Crystal record: Hg2PI (R3m)

The starting structure is that of CdTe (F-43m), with Cd replaced by Hg and Te replaced by equal parts of P and I in one ordered arrangement.

GPAW relaxed the cell in PBE+D3(BJ), with GPAW's PBE PAW data sets, plane waves to 500 eV, Gaussian smearing of 0.1 eV, D3(BJ) dispersion.

Computing times, on virtual CPUs of a shared server
Method | k-points | One run
PBE+D3(BJ) (GPAW) | 9×9×9 | 2.1 min on 6 CPUs
One run is the wall time to compute the 4-atom cell from scratch, at fixed geometry with those k-points, plus any analysis of its bands, orbitals and charges, which differs between methods.

The density of states is a broadened average over interpolated bands, and can be 20% or more from the value at the Fermi level itself. The orbitals' densities at the program's own Fermi level add up to more than the PBE+D3(BJ) density of states. Two such values in three are over 10% too low, and some by half. The formation energy's elemental references include the I2 molecule and orthorhombic P.

data_Hg2PI
_symmetry_space_group_name_H-M 'R3m'
_symmetry_Int_Tables_number 160
_cell_length_a 4.38
_cell_length_b 4.38
_cell_length_c 23.015
_cell_angle_alpha 90
_cell_angle_beta 90
_cell_angle_gamma 120
loop_
_atom_site_label
_atom_site_fract_x
_atom_site_fract_y
_atom_site_fract_z
P1 0 0 0.3676
I1 0 0 0.8808
Hg1 0 0 0.0276
Hg2 0 0 0.474

At 0 K, local-orbital vdW-DF-cx in the program SIESTA finds no imaginary vibration at the zone centre.

Method | Formation energy (eV/atom) | Volume per atom (Å³) | Density of states at E_F (states/eV per atom)
PBE+D3(BJ) | −0.121 | 31.86 | 0.06

It has no band gap in PBE+D3(BJ).